Orthorhombic V2IrB2 from first principles

The starting structure is Materials Project mp-1189371.

VASP relaxed the atoms and the lattice in PBE, with PBE PAW potentials (B, V_pv, Ir), a 520 eV cutoff, Gaussian smearing of 0.1 eV and 4×3×9 k-points along the computed cell's own vectors. The spins are collinear and spin–orbit coupling is left out, so no moment has an orbital part. An atom's moment is the part within a sphere round it, so the atoms' moments needn't add up to the cell's.

Computing times, on virtual CPUs of a shared server
Method | k-points | Work | Runs | Total CPU time
PBE (VASP) | 4×3×9 | 1 cell of 20 atoms, relaxed | 5 | 2 h
A total includes any relaxation, mostly from another method's geometry, and further runs for band edges, spin states, other properties or references, whose cells and meshes can differ.

The PBE formation energy is against the pure elements, each relaxed by the same method, and has no fitted corrections. In a test on known compounds, such values lay typically 0.05 eV per atom from measured enthalpies, and over 0.18 in one case of ten. It doesn't show whether the crystal is stable against other compounds.

The crystal is orthorhombic, Pnnm (No. 58), with a = 7.174 Å, b = 9.260 Å, c = 3.098 Å. These and the sites are of the conventional cell, and the computed one has 20 atoms.

Element | Site | Position | Spin moment in PBE (μB)
B | 4g | 0.6142, 0.0396, 0 | 0.00
B | 4g | 0.6243, 0.2319, 0 | 0.00
V | 4g | 0.3146, 0.3682, 0 | 0.00
V | 4g | 0.0739, 0.6396, 0 | 0.00
Ir | 4g | 0.1273, 0.1047, 0 | 0.00

Net spin moment of the 20-atom cell: PBE gives 0.00 μB
Formation energy: PBE gives −0.697 eV/atom
Volume: PBE gives 10.29 Å³ per atom

In PBE the state given has no atom with a moment of 0.1 μB or more, and no gap or one of under 0.1 eV. Its spins started with sizes of 2.5 μB on V. The crystal was first relaxed from a start with parallel spins, and two other patterns of signs were then tried at that geometry. Both ended with much the same moments as the first. An order that wasn't tried may lie lower. The relaxation kept the symmetry of the atoms and their starting spins. Any distortions of under 0.02 Å were then averaged out.